Relaxed structures: Ga2SeS

Sheets with different numbers of (0001) layers were taken from layered Ga2SeS, stacked as in the bulk. Each sheet stands free in vacuum, and its atoms and in-plane lattice relaxed.

A sheet of Ga2SeS (P63mc), 1 layer, relaxed in r2SCAN+D3(BJ) (VASP):
4
Lattice="3.6639 0 0 -1.832 3.1731 0 0 0 17.714" pbc="T T F"
S 1.832 1.058 6.522
Ga 0 2.115 7.557
Ga 0 2.115 9.991
Se 1.832 1.058 11.191

A sheet of Ga2SeS (P63mc), 1 layer, relaxed in PBE+D3(BJ) (VASP):
4
Lattice="3.6795 0 0 -1.8397 3.1865 0 0 0 17.714" pbc="T T F"
S 1.84 1.062 6.495
Ga 0 2.124 7.548
Ga 0 2.124 9.996
Se 1.84 1.062 11.222

A sheet of Ga2SeS (P63mc), 2 layers, relaxed in r2SCAN+D3(BJ) (VASP):
8
Lattice="3.6643 0 0 -1.8322 3.1734 0 0 0 25.5546" pbc="T T F"
S 1.832 1.058 6.478
Ga 0 2.116 7.511
Ga 0 2.116 9.944
Se 1.832 1.058 11.142
S 0 2.116 14.413
Ga 1.832 1.058 15.444
Ga 1.832 1.058 17.877
Se 0 2.116 19.076

A sheet of Ga2SeS (P63mc), 2 layers, relaxed in PBE+D3(BJ) (VASP):
8
Lattice="3.6789 0 0 -1.8394 3.186 0 0 0 25.5546" pbc="T T F"
S 1.839 1.062 6.486
Ga 0 2.124 7.539
Ga 0 2.124 9.985
Se 1.839 1.062 11.208
S 0 2.124 14.351
Ga 1.839 1.062 15.399
Ga 1.839 1.062 17.846
Se 0 2.124 19.071

A sheet of Ga2SeS (P63mc), 3 layers, relaxed in r2SCAN+D3(BJ) (VASP):
12
Lattice="3.6659 0 0 -1.8329 3.1747 0 0 0 33.3952" pbc="T T F"
S 1.833 1.058 6.469
Ga 0 2.116 7.503
Ga 0 2.116 9.936
Se 1.833 1.058 11.133
S 0 2.116 14.36
Ga 1.833 1.058 15.389
Ga 1.833 1.058 17.821
Se 0 2.116 19.018
S 1.833 1.058 22.269
Ga 0 2.116 23.3
Ga 0 2.116 25.736
Se 1.833 1.058 26.935

A sheet of Ga2SeS (P63mc), 3 layers, relaxed in PBE+D3(BJ) (VASP):
12
Lattice="3.6789 0 0 -1.8394 3.186 0 0 0 33.3952" pbc="T T F"
S 1.839 1.062 6.494
Ga 0 2.124 7.547
Ga 0 2.124 9.993
Se 1.839 1.062 11.215
S 0 2.124 14.342
Ga 1.839 1.062 15.389
Ga 1.839 1.062 17.833
Se 0 2.124 19.055
S 1.839 1.062 22.185
Ga 0 2.124 23.233
Ga 0 2.124 25.679
Se 1.839 1.062 26.905
